Orthorhombic Tl2FeO2 from first principles

The starting structure is that of K2ZnO2 (Ibam), with Zn replaced by Fe, and K replaced by Tl.

VASP relaxed the atoms and the lattice in PBE+U, with PBE PAW potentials (O, Fe_pv, Tl_d), a 520 eV cutoff, Gaussian smearing of 0.05 eV, U = 5.3 eV on Fe d and 4×4×2 k-points along the computed cell's own vectors. r2SCAN was run once at that geometry, with no U, from the same starting spins. The spins are collinear and spin–orbit coupling is left out, so no moment has an orbital part. An atom's moment is the part within a sphere round it, so the atoms' moments needn't add up to the cell's. In a test, such moments on V to Ni lay typically 0.2 to 0.4 μB from measured ordered moments. In a test, a search of spin orders like the one below ended with antiparallel spins for three in four known antiferromagnets, and with parallel ones for seven in eight ferromagnets.

Computing times, on virtual CPUs of a shared server
Method | k-points | Work | Runs | Total CPU time
PBE+U (VASP) | 4×4×2 | 1 cell of 20 atoms, relaxed | 12 | 5.7 h
r2SCAN (VASP) | 4×4×2 | 1 cell of 20 atoms, fixed geometry | 1 | 96 min
A total includes any relaxation, mostly from another method's geometry, and further runs for band edges, spin states, other properties or references, whose cells and meshes can differ.

A machine-learned potential finds that the relaxed structure, once disturbed, distorts and gains about 27 meV per atom or more. The atoms moved far, or the cell changed much in shape, as it relaxed. So its bonds may not be those of the starting structure. The PBE+U formation energy is against the pure elements, each relaxed by the same method but with no U on Fe. It includes the fitted corrections of Wang et al. (2021) that the Materials Project uses: −0.687 eV for each O and −2.256 eV for each Fe. In a test on known compounds, such values lay typically 0.05 eV per atom from measured enthalpies, and over 0.18 in one case of ten. It doesn't show whether the crystal is stable against other compounds.

Net spin moment of the 20-atom cell: PBE+U gives 0.00 μB, r2SCAN gives 0.00 μB
Formation energy: PBE+U gives −0.981 eV/atom
Volume: PBE+U gives 21.94 Å³ per atom

In PBE+U the state given has antiparallel spins that cancel, and a gap at the computed k-points. Its spins started with sizes of 5 μB on Fe. The cell was doubled to hold this order. The crystal was first relaxed from a start with parallel spins, and two other patterns of signs were then tried at that geometry. The lower lay 3 meV per atom of Fe below the first state, so it was relaxed in its turn and is the one given. The first had parallel spins, with a net moment of 15.99 μB for this cell. So small a difference leaves the true order open. The relaxation kept the symmetry of the atoms and their starting spins. Any distortions of under 0.02 Å were then averaged out.

The crystal is orthorhombic (Ibam). Its 20-atom cell in JSON:
{"lattice_angstrom": [[0.0, 0.0, -5.9591], [3.6719, -5.0146, -2.9795], [-7.3438, -10.0291, 0.0]], "species": ["O", "O", "O", "O", "O", "O", "O", "O", "Fe", "Fe", "Fe", "Fe", "Tl", "Tl", "Tl", "Tl", "Tl", "Tl", "Tl", "Tl"], "fractional": [[0.9071, 0.1857, 0.5381], [0.5929, 0.8143, 0.9619], [0.5381, 0.9239, 0.4071], [0.9619, 0.0761, 0.0929], [0.4071, 0.1857, 0.0381], [0.0929, 0.8143, 0.4619], [0.0381, 0.9239, 0.9071], [0.4619, 0.0761, 0.5929], [0.25, 0.0, 0.0], [0.75, 0.0, 0.0], [0.75, 0.0, 0.5], [0.25, 0.0, 0.5], [0.2303, 0.5394, 0.8839], [0.2697, 0.4606, 0.6161], [0.6161, 0.7678, 0.7697], [0.8839, 0.2322, 0.7303], [0.7303, 0.5394, 0.3839], [0.7697, 0.4606, 0.1161], [0.1161, 0.7678, 0.2697], [0.3839, 0.2322, 0.2303]]}

Spin moments in μB, in the same order of atoms:
PBE+U: −0.04 0.04 −0.04 0.04 0.04 −0.04 0.04 −0.04 3.71 3.71 −3.71 −3.71 0.00 0.00 0.00 0.00 0.00 0.00 0.00 0.00
r2SCAN: −0.13 0.13 −0.13 0.13 0.13 −0.13 0.13 −0.13 3.61 3.61 −3.61 −3.61 0.00 0.00 0.01 −0.01 0.00 0.00 −0.01 0.01